Crystal record: TiNiPt2Ga2 (Amm2)

TiNiPt2Ga2 was derived from TiCoPt2Al2 (Amm2; itself made from TiAl2 by substitution) by replacing Co by Ni, then replacing Al by Ga.

Method
Structure relaxed by r2SCAN in our DFT code. Also run on that structure: the hybrid HSE06 (our DFT code) and the hybrid HSE12 (our DFT code). Relaxed separately: the machine-learned potential PET-OMat-S.

Computing times, on virtual CPUs of a shared AMD EPYC server
Method | k-points | One run
r2SCAN (our DFT code) | 9×10×10 | 96 s on 1 CPU
r2SCAN (GPAW) | 9×10×10 | not given
r2SCAN+rVV10 (our DFT code) | 9×10×10 | 62 s on 1 CPU
HSE06 (our DFT code) | 9×10×10 | 1.7 min on 12 CPUs
HSE12 (our DFT code) | 9×10×10 | 79 s on 12 CPUs
PET-OMat-S | n/a | under 1 s on 1 CPU
One run is the wall time to compute the 6-atom cell from scratch, at fixed geometry with those k-points, plus any analysis of its bands, orbitals and charges, which differs between methods.

The properties listed below are for a state with no moment on Ni. HSE06 tends to make a metal's bands too wide and its moments too large, so a GGA is often nearer to measurement. HSE12 tends to make a metal's bands too wide and its moments too large, so a GGA is often nearer to measurement. HSE12 is a refit of the screened hybrid HSE06, with more exact exchange. The density of states is a broadened average over interpolated bands, and can be 20% or more from the value at the Fermi level itself.

Properties
Property | Method and value
Formation energy (eV/atom) | r2SCAN gives −0.600, PET-OMat-S gives −0.564
Volume per atom (Å³) | r2SCAN gives 14.24, PET-OMat-S gives 14.60
Bulk modulus (GPa) | PET-OMat-S gives 161
Density of states within 0.4 eV of E_F (states/eV per atom) | r2SCAN gives 0.63, HSE06 gives 0.49, HSE12 gives 0.44

It has no band gap in r2SCAN. It has none in HSE06 or HSE12 either.

Stability
At 0 K, PBEsol in our DFT code finds no imaginary vibration at the zone centre.

Structure
The crystal is orthorhombic (Amm2). Its primitive cell in POSCAR format:
TiNiPt2Ga2
1.0
3.9037 0 0
0 1.9438 5.6301
0 -1.9438 5.6301
Ga Ti Ni Pt
2 1 1 2
Direct
0 0.4966 0.4966
0.5 0.9895 0.9895
0 0.1804 0.1804
0 0.8471 0.8471
0.5 0.3308 0.3308
0.5 0.6556 0.6556